Computed properties of UMn2 (Cmcm)

This crystal was modelled from URe2 (Cmcm) by replacing Re by Mn.

Method
Structure relaxed by r2SCAN in our DFT code. Also run on that structure: the hybrid HSE06 (our DFT code). Relaxed separately: PBEsol (our DFT code).

Computing times, on virtual CPUs of a shared AMD EPYC server
Method | k-points | One run
r2SCAN (our DFT code) | 7×7×4 | 5.2 min on 1 CPU
r2SCAN (VASP) | 7×7×4 | not given
PBEsol (our DFT code) | 7×7×4 | 93 s on 1 CPU
OFR2 (VASP) | 7×7×4 | not given
r2SCAN (our DFT code, second run) | 7×7×4 | 3.3 min on 1 CPU
HSE06 (our DFT code) | 7×7×4 | 3 min on 16 CPUs
One run is the wall time to compute the 12-atom cell from scratch, at fixed geometry with those k-points, plus any analysis of its bands, orbitals and charges, which differs between methods.

The cell's proportions changed by 26% as it relaxed. The properties listed below are for a state with no moment on Mn. The formation energy's elemental references include antiferromagnetic fcc Mn. Spin-orbit coupling is left out of the properties listed below, though it is strong in a 5f shell. Spin-orbit coupling splits 5f bands by about 1 eV, so the gaps, masses and densities of states of a method without it are rough. HSE06 tends to make a metal's bands too wide and its moments too large, so a GGA is often nearer to measurement. The density of states is a broadened average over interpolated bands, and can be 20% or more from the value at the Fermi level itself.

Structure
The crystal is orthorhombic (Cmcm). Its primitive cell in POSCAR format:
UMn2
1.0
-4.5246 -0.0267 0
1.8146 -4.1449 0
0 0 8.882
Mn U
8 4
Direct
0.6812 0.3188 0.75
0.6781 0.8258 0.75
0.3219 0.1742 0.25
0.5 0.5 0.5
0.1742 0.3219 0.75
0.8258 0.6781 0.25
0.3188 0.6812 0.25
0.5 0.5 0
0.8297 0.1703 0.0609
0.1703 0.8297 0.5609
0.1703 0.8297 0.9391
0.8297 0.1703 0.4391

Stability
At 0 K, PBEsol finds almost no stiffness against one strain. In r2SCAN it is unstable against its elements.

Properties
Property | r2SCAN | HSE06 | PBEsol
Formation energy (eV/atom) | 0.265 | n/a | −0.057
Volume per atom (Å³) | 13.92 | n/a | 13.65
Density of states within 0.4 eV of E_F (states/eV per atom) | 1.46 | 0.82 | 1.63
Highest phonon at Γ (cm⁻¹) | n/a | n/a | 381

It has no band gap in r2SCAN, and the states at the Fermi level are mainly Mn d and U f. It has none in HSE06 either.